Mo2CrRuN4 (P-3m1)

Mo2CrRuN4 was derived from Mo2CrRuN4 (P-3m1; itself made from MoN by substitution) by rearranging the Mo and Ru atoms into a pattern of space group P-3m1.

The geometry is from r2SCAN (our DFT code, 500 eV cutoff) under symmetry constraints. Single-point runs followed with the hybrid HSE06 (our DFT code). Values from PBEsol (our DFT code) follow a separate relaxation.

Computing times, on virtual CPUs of a shared AMD EPYC server
Method | k-points | One run
r2SCAN (our DFT code) | 12×12×2 | 65 s on 1 CPU
r2SCAN (VASP) | 12×12×2 | not given
PBEsol (our DFT code) | 12×12×2 | 36 s on 1 CPU
r2SCAN+rVV10 (our DFT code) | 12×12×2 | 44 s on 1 CPU
HSE06 (our DFT code) | 11×11×2 | 45 s on 8 CPUs
HSE12s (our DFT code) | 11×11×2 | 60 s on 8 CPUs
PBEsol+DMFT (w2dynamics) | 16×16×2 | not given
One run is the wall time to compute the 16-atom cell from scratch, at fixed geometry with those k-points, plus any analysis of its bands, orbitals and charges, which differs between methods. DMFT's k-points and times are for primitive cells, which can have fewer atoms, and one run covers its bands and all the iterations of its loop.

A machine-learned potential finds that this structure, once disturbed, distorts and gains at least 89 meV per atom. The properties listed below are for a state with no moment on Cr. HSE06 tends to make a metal's bands too wide and its moments too large, so a GGA is often nearer to measurement. The density of states is a broadened average over interpolated bands, and can be 20% or more from the value at the Fermi level itself.

{"space_group": "P-3m1 (No. 164)", "abc_angstrom": [2.824, 2.824, 22.167], "angles": [90, 90, 120], "sites": [["N", "2d", 0.3333, 0.6667, 0.18], ["N", "2d", 0.6667, 0.3333, 0.3077], ["N", "2d", 0.6667, 0.3333, 0.4466], ["N", "2d", 0.3333, 0.6667, 0.0574], ["Cr", "1a", 0, 0, 0], ["Cr", "1b", 0, 0, 0.5], ["Mo", "2c", 0, 0, 0.1197], ["Ru", "2c", 0, 0, 0.383], ["Mo", "2c", 0, 0, 0.2508]]}

Property | Method and value
Formation energy (eV/atom) | r2SCAN gives −0.144, PBEsol gives −0.266
Volume per atom (Å³) | r2SCAN gives 9.57, PBEsol gives 9.38
Density of states within 0.4 eV of E_F (states/eV per atom) | r2SCAN gives 0.68, HSE06 gives 0.50, PBEsol gives 0.68

It has no band gap in r2SCAN, and the states at the Fermi level are mainly Ru d, Cr d and Mo d. It has none in HSE06 or HSE12s either. Dynamical mean-field theory (PBEsol+DMFT in w2dynamics; U = 5.7 eV and J = 0.7 eV on Cr d; U = 3.7 eV and J = 0.53 eV on Mo d; U = 4.8 eV and J = 0.62 eV on Ru d; a static U of 6 eV on N p) describes the paramagnet at 600 K. Such results depend on U and J, and some true Mott insulators stay metals. The paramagnet is a metal whose quasiparticles are damped, so its mass enhancement is rough. It has a mass enhancement of 1.4 and unscreened d moments of up to 1.1 μB.

At 0 K, the machine-learned potential PET-OMat-S finds it unstable, with imaginary vibration at the zone centre (down to 259i cm⁻¹). In r2SCAN another ordering, of space group P-3m1, lies 100 meV/atom lower.